ZrTiSi (P4/nmm)

The starting structure is a calculated one from the Open Quantum Materials Database.

Method
Structure relaxed by r2SCAN in our DFT code. Relaxed separately: PBEsol (our DFT code).

Computing times, on virtual CPUs of a shared AMD EPYC server
Method | k-points | One run
r2SCAN (our DFT code) | 10×10×5 | 25 s on 1 CPU
PBEsol (our DFT code) | 10×10×5 | 30 s on 1 CPU
SCAN (VASP) | 10×10×5 | not given
mBEEF (VASP) | 10×10×5 | not given
HSE06 (our DFT code) | 8×8×4 | 59 s on 2 CPUs
PBEsol+DMFT (w2dynamics) | 12×12×6 | not given
One run is the wall time to compute the 6-atom cell from scratch, at fixed geometry with those k-points, plus any analysis of its bands, orbitals and charges, which differs between methods. DMFT's k-points and times are for primitive cells, which can have fewer atoms, and one run covers its bands and all the iterations of its loop.

The plasma energy is the unscreened one, from the bands' slopes on the Fermi surface, which was sampled on a fine grid of its own, and not on the k-mesh. It is not the plasmon's energy, which is shifted by transitions between bands. Among metals that have been measured, Drude fits to optical data mostly come within 10% of such values for simple and noble metals. They are up to about 40% lower for transition metals and their compounds, and lower still for strongly correlated ones. The mean over directions is a root mean square, and can be far from the value in any one direction: here the values in the basal plane and along c differ by a factor of up to 1.6. The resistivity is only the part that phonons cause in a perfect, ordered crystal, by the Boltzmann equation with harmonic phonons and no thermal expansion. In tests, half of 74 compounds measured 1.1 to 2 times r2SCAN's value, or 1.2 to 2.1 times PBEsol's, in part from their defects. A quarter measured more, carbides often several times as much, and a few about a third less than was computed. The mean over directions is the inverse of the mean conductivity, and is near a polycrystal's value.

Structure
The crystal is tetragonal (P4/nmm). Its primitive cell in POSCAR format:
ZrTiSi
1.0
3.7947 0 0
0 3.7947 0
0 0 7.3383
Si Ti Zr
2 2 2
Direct
0.5 0 0.7428
0 0.5 0.2572
0 0 0
0.5 0.5 0
0.5 0 0.3571
0 0.5 0.6429

Properties
Formation energy (eV/atom): r2SCAN gives −0.826, PBEsol gives −0.837
Volume per atom (Å³): r2SCAN gives 17.61, PBEsol gives 17.14
Resistivity from phonons at 300 K (mean over directions), in μΩ cm: r2SCAN gives 39.2, PBEsol gives 35.9
Drude plasma energy (mean over directions), in eV: r2SCAN gives 3.71, PBEsol gives 3.72

It has no band gap in r2SCAN, and the states at the Fermi level are mainly Ti d and Zr d. It has none in HSE06 either. Dynamical mean-field theory (PBEsol+DMFT in w2dynamics; U = 3.7 eV and J = 0.57 eV on Ti d) describes the paramagnet at 600 K. Such results depend on U and J. The paramagnet is a Fermi liquid. It has a mass enhancement of 1.2 and no large unscreened d moment.

Stability
At 0 K, r2SCAN finds no imaginary vibration in a supercell of 192 atoms.